Relaxed structures: SiC

In SiC, one C atom in 18 was replaced by B or P. All runs used one cell of 36 atoms, in which the atoms and the lattice relaxed.

B substituting for C in SiC (P63mc), 1 in 18, relaxed in PBEsol (GPAW):
{"group": "R3m", "cell": {"a": 9.269, "c": 15.275}, "sites": [["B", "3a", 0, 0, 0.18], ["C", "3a", 0, 0, 0.5138], ["C", "3a", 0, 0, 0.8466], ["C", "9b", 0.2211, 0.4422, 0.0157], ["C", "9b", 0.2215, 0.443, 0.6786], ["C", "9b", 0.222, 0.4441, 0.3471], ["C", "18c", 0.0015, 0.3336, 0.5137], ["Si", "3a", 0, 0, 0.0532], ["Si", "3a", 0, 0, 0.3885], ["Si", "3a", 0, 0, 0.7216], ["Si", "9b", 0.22, 0.44, 0.8911], ["Si", "9b", 0.2221, 0.4442, 0.222], ["Si", "9b", 0.2222, 0.4444, 0.555], ["Si", "18c", 0.0012, 0.3337, 0.7225]]}

P substituting for C in SiC (P63mc), 1 in 18, relaxed in PBEsol (GPAW):
{"group": "R3m", "cell": {"a": 9.362, "c": 15.283}, "sites": [["C", "3a", 0, 0, 0.5139], ["C", "3a", 0, 0, 0.8475], ["C", "9b", 0.2203, 0.4407, 0.0173], ["C", "9b", 0.2203, 0.4407, 0.6778], ["C", "9b", 0.2221, 0.4442, 0.3475], ["C", "18c", 0.0004, 0.3364, 0.1806], ["P", "3a", 0, 0, 0.1807], ["Si", "3a", 0, 0, 0.038], ["Si", "3a", 0, 0, 0.3884], ["Si", "3a", 0, 0, 0.7216], ["Si", "9b", 0.2078, 0.4156, 0.895], ["Si", "9b", 0.2213, 0.4426, 0.5535], ["Si", "9b", 0.2217, 0.1109, 0.5557], ["Si", "18c", 0.0006, 0.3351, 0.3893]]}
